Orthorhombic SrMgAgAl2 from first principles

This crystal was modelled from SrMgInAl2 (Imm2) by replacing In by Ag.

How was it computed?
r2SCAN: meta-GGA DFT (our DFT code), gave the structure
PBEsol: plane-wave DFT (our DFT code), relaxed for itself

Computing times, on virtual CPUs of a shared AMD EPYC server
Method | k-points | One run
r2SCAN (our DFT code) | 9×9×9 | 88 s on 1 CPU
PBEsol (our DFT code) | 9×9×9 | 57 s on 1 CPU
TPSS (VASP) | 9×9×9 | not given
MS0 (VASP) | 9×9×9 | not given
HSE06 (our DFT code) | 7×7×7 | 72 s on 4 CPUs
HISS (our DFT code) | 7×7×7 | 65 s on 4 CPUs
One run is the wall time to compute the 5-atom cell from scratch, at fixed geometry with those k-points, plus any analysis of its bands, orbitals and charges, which differs between methods.

The plasma energy is the unscreened one, from the bands' slopes on the Fermi surface, which was sampled on a fine grid of its own, and not on the k-mesh. It is not the plasmon's energy, which is shifted by transitions between bands. Among metals that have been measured, Drude fits to optical data mostly come within 10% of such values for simple and noble metals. They are up to about 40% lower for transition metals and their compounds, and lower still for strongly correlated ones. The mean over directions is a root mean square. The resistivity is only the part that phonons cause in a perfect, ordered crystal, by the Boltzmann equation with harmonic phonons and no thermal expansion. In tests, half of 74 compounds measured 1.1 to 2 times r2SCAN's value, or 1.2 to 2.1 times PBEsol's, in part from their defects. A quarter measured more, carbides often several times as much, and a few about a third less than was computed. The mean over directions is the inverse of the mean conductivity, and is near a polycrystal's value.

What does the calculation predict?
Property | r2SCAN | PBEsol
Formation energy (eV/atom) | −0.247 | −0.232
Volume per atom (Å³) | 23.37 | 22.81
Resistivity from phonons at 300 K (mean over directions), in μΩ cm | 14.7 | 14.7
Drude plasma energy (mean over directions), in eV | 5.16 | 5.18

It has no band gap in r2SCAN. It has none in HSE06 or HISS either.

What is known of its stability?
At 0 K, r2SCAN finds no imaginary vibration in a supercell of 135 atoms.

Where are the atoms?
{"space_group": "Imm2 (No. 44)", "abc_angstrom": [4.423, 4.557, 11.595], "angles": [90, 90, 90], "sites": [["Mg", "2b", 0.5, 0, 0.2457], ["Al", "2a", 0, 0, 0.6079], ["Al", "2b", 0, 0.5, 0.2451], ["Sr", "2a", 0, 0, 0.9958], ["Ag", "2a", 0, 0, 0.3822]]}